Relaxed structures: In3PAsSb

In In3PAsSb, one Sb atom in 5 was replaced by Si, Sn or Te. All runs used one cell of 30 atoms, in which the atoms and the lattice relaxed.

Si substituting for Sb in In3PAsSb (Imm2), 1 in 5, spin-polarized, relaxed in PBEsol (VASP):
30
Lattice="-4.3025 -8.6621 0 8.6066 -4.3318 0 -2.152 6.4969 9.2363" pbc="T T T"
In -2.151 -8.662 1.32
In -2.153 -4.33 1.319
In 2.154 -4.333 1.319
In 2.147 -8.814 1.439
In 6.46 -4.181 1.439
Sb 2.145 -6.522 3.025
Si 6.455 -2.166 3.009
Sb -2.144 -2.14 3.025
Sb -2.185 -6.493 3.054
Sb 2.186 -2.169 3.054
In 4.485 -2.169 4.651
In -0.181 2.168 4.651
In -0.006 -6.502 4.786
In 4.304 -6.497 4.785
In 0.006 -2.16 4.786
As -4.317 -4.363 6.237
As 4.318 -4.299 6.237
As 0.004 0.039 6.237
As 4.299 -0.04 6.237
As 0 -4.331 6.277
In -2.173 -4.344 7.776
In 2.174 -4.318 7.776
In -2.14 -0.023 7.767
In 2.152 0 7.773
In -2.164 4.355 7.767
P -2.152 2.166 9.148
P 2.131 -6.483 9.182
P -2.13 -2.18 9.182
P 2.123 -2.162 9.186
P 2.181 2.161 9.186

Sn substituting for Sb in In3PAsSb (Imm2), 1 in 5, spin-polarized, relaxed in PBEsol (VASP):
30
Lattice="-4.3001 -8.6479 0 8.6034 -4.3255 0 -2.1516 6.4867 9.4522" pbc="T T T"
In 2.154 -8.69 1.34
In -2.149 -8.648 1.345
In -2.15 -4.329 1.346
In 2.151 -4.32 1.346
In 6.451 -4.284 1.34
Sb -2.184 -6.488 3.122
Sb 2.146 -6.499 3.099
Sb 2.185 -2.161 3.122
Sn 6.452 -2.163 3.097
Sb -2.145 -2.15 3.099
In -0.006 -6.484 4.888
In 4.302 -6.487 4.888
In 0.007 -2.164 4.888
In 4.364 -2.156 4.911
In -0.062 2.155 4.911
As -4.289 -4.323 6.414
As 0.001 -4.324 6.417
As 4.29 -4.326 6.414
As 0.006 -0.01 6.42
As 4.295 0.01 6.42
In -2.157 -0.003 7.94
In -2.145 4.328 7.94
In -2.152 -4.318 7.961
In 2.153 -4.331 7.961
In 2.151 0 7.953
P 2.152 -6.5 9.368
P 2.157 -2.157 9.365
P -2.151 -2.149 9.368
P -2.151 2.162 9.365
P 2.145 2.156 9.365

Te substituting for Sb in In3PAsSb (Imm2), 1 in 5, relaxed in PBEsol (VASP):
30
Lattice="-4.3659 -8.7134 0 8.7322 -4.3569 0 -2.1832 6.5352 9.328" pbc="T T T"
In -2.183 -8.713 1.344
In 2.183 -8.649 1.27
In 2.183 -4.385 1.336
In 6.549 -4.421 1.27
In -2.183 -4.329 1.336
Sb 2.167 -6.553 3.092
Sb -2.204 -6.52 3.06
Sb -2.167 -2.161 3.092
Sb 2.204 -2.193 3.06
Te 6.549 -2.179 3.079
In -0.03 -6.532 4.806
In 4.366 -6.535 4.796
In 0.031 -2.182 4.806
In 4.299 -2.18 4.881
In 0.067 2.18 4.881
As 0 -4.357 6.317
As 4.383 -4.379 6.336
As -4.383 -4.335 6.336
As -0.01 -0.018 6.34
As 4.376 0.018 6.34
In -2.181 -4.357 7.822
In 2.181 -4.356 7.822
In 2.183 0 7.839
In -2.182 0.003 7.864
In -2.184 4.354 7.864
P 2.194 -2.185 9.243
P 2.172 2.185 9.243
P 2.197 -6.519 9.251
P -2.197 -2.194 9.251
P -2.183 2.178 9.268
